Crystal record: ZrNbN2 (I41/amd)

This crystal was modelled from TiNbN2 (P3m1; itself made from NbN by substitution) by replacing Ti by Zr, then relaxing it anew from a structure of space group I41/amd.

How was it computed?
We optimised the atoms and lattice with plane-wave LDA in VASP, keeping the symmetry. For comparison we relaxed it with the machine-learned potential PET-MAD-S 1.6 and WC (Quantum ESPRESSO).

Computing times, on virtual CPUs of a shared server
Method | k-points | One run
LDA (VASP) | 10×10×10 | not given
WC (Quantum ESPRESSO) | 10×10×10 | 2.6 min on 4 CPUs
rSCAN (Quantum ESPRESSO) | 10×10×10 | 5.7 min on 12 CPUs
PET-MAD-S 1.6 | n/a | under 1 s on 1 CPU
One run is the wall time to compute the 8-atom cell from scratch, at fixed geometry with those k-points, plus any analysis of its bands, orbitals and charges, which differs between methods.

The density of states is a broadened average over interpolated bands, and can be 20% or more from the value at the Fermi level itself.

What does the calculation predict?
Property | Method and value
Formation energy (eV/atom) | LDA gives −1.803, PET-MAD-S 1.6 gives −1.534, WC gives −1.561
Volume per atom (Å³) | LDA gives 10.95, PET-MAD-S 1.6 gives 11.49, WC gives 11.19
Density of states at E_F (states/eV per atom) | LDA gives 0.41, WC gives 0.43

It has no band gap in LDA, and the states at the Fermi level are mainly Nb d and Zr d.

What has been measured?
A sample of this composition has been made, with a cell that fits Fm-3m (Duwez et al., 1950).

What is known of its stability?
At 0 K, PET-MAD-S 1.6 finds it unstable, with imaginary vibration at the zone centre (down to 147i cm⁻¹).

Where are the atoms?
The crystal is tetragonal (I41/amd). Its primitive cell in POSCAR format:
ZrNbN2
1.0
-2.2227 2.2227 4.4342
2.2227 -2.2227 4.4342
2.2227 2.2227 -4.4342
N Zr Nb
4 2 2
Direct
0.7482 0.7482 0
0.0018 0.5018 0.5
0.4982 0.9982 0.5
0.2518 0.2518 0
0 0 0
0.75 0.25 0.5
0.25 0.75 0.5
0.5 0.5 0